Relaxed structures: Sc2FePt

One point defect at a time was put into Sc2FePt: Sc vacancy; Fe vacancy. The perfect cell has 32 atoms. Its lattice was held, and the atoms relaxed.

A neutral Sc vacancy in Sc2FePt (Fm-3m), 32-atom cell, relaxed in r2SCAN:
{"group": "F-43m", "cell": {"a": 12.769}, "sites": [["Fe", "16e", 0.1237, 0.1237, 0.6237], ["Fe", "16e", 0.1263, 0.1263, 0.1263], ["Pt", "16e", 0.1243, 0.1243, 0.3757], ["Pt", "16e", 0.1265, 0.1265, 0.8735], ["Sc", "4b", 0, 0, 0.5], ["Sc", "4c", 0.25, 0.25, 0.25], ["Sc", "4d", 0.25, 0.25, 0.75], ["Sc", "24f", 0, 0, 0.2421], ["Sc", "24g", 0.0006, 0.25, 0.25]]}

A neutral Sc vacancy in Sc2FePt (Fm-3m), 32-atom cell, relaxed in PBEsol:
{"group": "F-43m", "cell": {"a": 12.652}, "sites": [["Fe", "16e", 0.1238, 0.1238, 0.6238], ["Fe", "16e", 0.126, 0.126, 0.126], ["Pt", "16e", 0.1244, 0.1244, 0.3756], ["Pt", "16e", 0.1255, 0.1255, 0.8745], ["Sc", "4b", 0, 0, 0.5], ["Sc", "4c", 0.25, 0.25, 0.25], ["Sc", "4d", 0.25, 0.25, 0.75], ["Sc", "24f", 0, 0, 0.2427], ["Sc", "24g", 0.0006, 0.25, 0.25]]}

A neutral Fe vacancy in Sc2FePt (Fm-3m), 32-atom cell, spin-polarized, relaxed in r2SCAN:
{"group": "Fm-3m", "cell": {"a": 12.769}, "sites": [["Fe", "4b", 0, 0, 0.5], ["Fe", "24d", 0, 0.25, 0.25], ["Pt", "8c", 0.25, 0.25, 0.25], ["Pt", "24e", 0, 0, 0.251], ["Sc", "32f", 0.1248, 0.1248, 0.3752], ["Sc", "32f", 0.125, 0.125, 0.125]]}

A neutral Fe vacancy in Sc2FePt (Fm-3m), 32-atom cell, spin-polarized, relaxed in PBEsol:
{"group": "Fm-3m", "cell": {"a": 12.652}, "sites": [["Fe", "4b", 0, 0, 0.5], ["Fe", "24d", 0, 0.25, 0.25], ["Pt", "8c", 0.25, 0.25, 0.25], ["Pt", "24e", 0, 0, 0.2515], ["Sc", "32f", 0.1246, 0.1246, 0.3754], ["Sc", "32f", 0.1247, 0.1247, 0.1247]]}
